Tetragonal Ge3C from first principles

This crystal was built from Ge3Si (P-4m2; itself made from Ge by substitution) by replacing Si by C.

How was it computed?
The geometry is from PBE (GPAW, 550 eV cutoff) under symmetry constraints. Values from the machine-learned potential PET-OMat-S and LAK (VASP) follow a separate relaxation.

Computing times, on virtual CPUs of a shared server
Method | k-points | One run
PBE (GPAW) | 10×10×7 | 80 s on 2 CPUs
LAK (VASP) | 10×10×7 | not given
PET-OMat-S | n/a | under 1 s on 1 CPU
One run is the wall time to compute the 4-atom cell from scratch, at fixed geometry with those k-points, plus any analysis of its bands, orbitals and charges, which differs between methods.

The density of states is a broadened average over interpolated bands, and can be 20% or more from the value at the Fermi level itself. The formation energy's elemental references include diamond-cubic C. The hardness isn't simulated, but is estimated as 0.151 times the shear modulus, by Teter's empirical rule. In tests on known covalent crystals, that was typically within 20% of the measured hardness, and at times 50% off. It leaves out the hardening of real samples by alloying, dopants and other defects.

What does the calculation predict?
Formation energy (eV/atom): PBE gives 0.534, PET-OMat-S gives 0.511, LAK gives 0.576
Volume per atom (Å³): PBE gives 17.60, PET-OMat-S gives 17.42, LAK gives 17.86
Bulk modulus (GPa): PBE gives 92, PET-OMat-S gives 92
Vickers hardness estimate (GPa): PBE gives 9.5, PET-OMat-S gives 7.4
Density of states at E_F (states/eV per atom): PBE gives 0.12, LAK gives 0.04
Shear modulus (GPa): PBE gives 63, PET-OMat-S gives 49

It has no band gap in PBE, and the states at the Fermi level are mainly Ge p.

What is known of its stability?
At 0 K, PBE finds no imaginary vibration at the zone centre. In PBE it is unstable against its elements.

Where are the atoms?
{"space_group": "P-4m2 (No. 115)", "abc_angstrom": [3.645, 3.645, 5.298], "angles": [90, 90, 90], "sites": [["C", "1d", 0, 0, 0.5], ["Ge", "2g", 0, 0.5, 0.2943], ["Ge", "1b", 0.5, 0.5, 0]]}